Relaxed structures: MoSTe

In MoSTe, every Mo atom was replaced by W or Re. Each began in the structure of MoSTe, and the atoms and the lattice relaxed within its symmetry.

MoSTe (Pm), relaxed in rev-vdW-DF2 (VASP):
{"group": "Pm", "cell": {"a": 5.766, "b": 3.346, "c": 13.541, "beta": 90.01}, "sites": [["Mo", "1a", 0.3212, 0, 0.7623], ["Mo", "1a", 0.6786, 0, 0.2377], ["Mo", "1b", 0.1636, 0.5, 0.2369], ["Mo", "1b", 0.8366, 0.5, 0.7625], ["S", "1a", 0.6622, 0, 0.8706], ["S", "1b", 0.1622, 0.5, 0.65], ["S", "1b", 0.1631, 0.5, 0.8759], ["S", "1b", 0.8364, 0.5, 0.1278], ["Te", "1a", 0.3374, 0, 0.3752], ["Te", "1a", 0.3393, 0, 0.0981], ["Te", "1a", 0.6614, 0, 0.6219], ["Te", "1b", 0.8381, 0.5, 0.381]]}

WSTe (Pm), relaxed in rev-vdW-DF2 (VASP):
{"group": "Pm", "cell": {"a": 5.766, "b": 3.347, "c": 13.619, "beta": 90.09}, "sites": [["S", "1a", 0.6629, 0, 0.87], ["S", "1b", 0.1627, 0.5, 0.6499], ["S", "1b", 0.1644, 0.5, 0.8754], ["S", "1b", 0.8354, 0.5, 0.1281], ["Te", "1a", 0.3372, 0, 0.3755], ["Te", "1a", 0.3382, 0, 0.0986], ["Te", "1a", 0.6617, 0, 0.6217], ["Te", "1b", 0.8375, 0.5, 0.3813], ["W", "1a", 0.3217, 0, 0.7619], ["W", "1a", 0.6781, 0, 0.2381], ["W", "1b", 0.1627, 0.5, 0.2374], ["W", "1b", 0.8373, 0.5, 0.7621]]}
